Relaxed structures: Hf3ZrO8

Biaxial strain was applied to Hf3ZrO8 in the (100) plane. Positive strain is tensile. The atoms and the rest of the lattice relaxed, so that the only stress is the imposed one.

Hf3ZrO8 (P-4m2), -0.75% biaxial strain in the (100) plane, relaxed in PBEsol (VASP):
{"group": "Pmm2", "cell": {"a": 3.534, "b": 3.582, "c": 10.207}, "sites": [["Hf", "1a", 0, 0, 0.2513], ["Hf", "1a", 0, 0, 0.7496], ["Hf", "1d", 0.5, 0.5, 0.4996], ["O", "1b", 0, 0.5, 0.1045], ["O", "1b", 0, 0.5, 0.3525], ["O", "1b", 0, 0.5, 0.6024], ["O", "1b", 0, 0.5, 0.8507], ["O", "1c", 0.5, 0, 0.1485], ["O", "1c", 0.5, 0, 0.3983], ["O", "1c", 0.5, 0, 0.6467], ["O", "1c", 0.5, 0, 0.8963], ["Zr", "1d", 0.5, 0.5, 0.9996]]}

Hf3ZrO8 (P-4m2), +0.75% biaxial strain in the (100) plane, relaxed in PBEsol (VASP):
{"group": "Pmm2", "cell": {"a": 3.54, "b": 3.587, "c": 10.361}, "sites": [["Hf", "1a", 0, 0, 0.2514], ["Hf", "1a", 0, 0, 0.7497], ["Hf", "1d", 0.5, 0.5, 0.4995], ["O", "1b", 0, 0.5, 0.1018], ["O", "1b", 0, 0.5, 0.35], ["O", "1b", 0, 0.5, 0.5997], ["O", "1b", 0, 0.5, 0.8481], ["O", "1c", 0.5, 0, 0.1513], ["O", "1c", 0.5, 0, 0.4009], ["O", "1c", 0.5, 0, 0.6494], ["O", "1c", 0.5, 0, 0.8988], ["Zr", "1d", 0.5, 0.5, 0.9995]]}

Hf3ZrO8 (P-4m2), +1.5% biaxial strain in the (100) plane, relaxed in PBEsol (VASP):
{"group": "Pmm2", "cell": {"a": 3.519, "b": 3.614, "c": 10.439}, "sites": [["Hf", "1a", 0, 0, 0.2521], ["Hf", "1a", 0, 0, 0.7503], ["Hf", "1d", 0.5, 0.5, 0.499], ["O", "1b", 0, 0.5, 0.1008], ["O", "1b", 0, 0.5, 0.3485], ["O", "1b", 0, 0.5, 0.5987], ["O", "1b", 0, 0.5, 0.8466], ["O", "1c", 0.5, 0, 0.1523], ["O", "1c", 0.5, 0, 0.4023], ["O", "1c", 0.5, 0, 0.6504], ["O", "1c", 0.5, 0, 0.9003], ["Zr", "1d", 0.5, 0.5, 0.999]]}

Hf3ZrO8 (P-4m2), +1.5% biaxial strain in the (100) plane, other dimensions held, relaxed in PBEsol (VASP):
{"group": "Pmm2", "cell": {"a": 3.561, "b": 3.614, "c": 10.439}, "sites": [["Hf", "1a", 0, 0, 0.2516], ["Hf", "1a", 0, 0, 0.7498], ["Hf", "1d", 0.5, 0.5, 0.4994], ["O", "1b", 0, 0.5, 0.0997], ["O", "1b", 0, 0.5, 0.348], ["O", "1b", 0, 0.5, 0.5976], ["O", "1b", 0, 0.5, 0.8461], ["O", "1c", 0.5, 0, 0.1534], ["O", "1c", 0.5, 0, 0.4029], ["O", "1c", 0.5, 0, 0.6515], ["O", "1c", 0.5, 0, 0.9008], ["Zr", "1d", 0.5, 0.5, 0.9994]]}
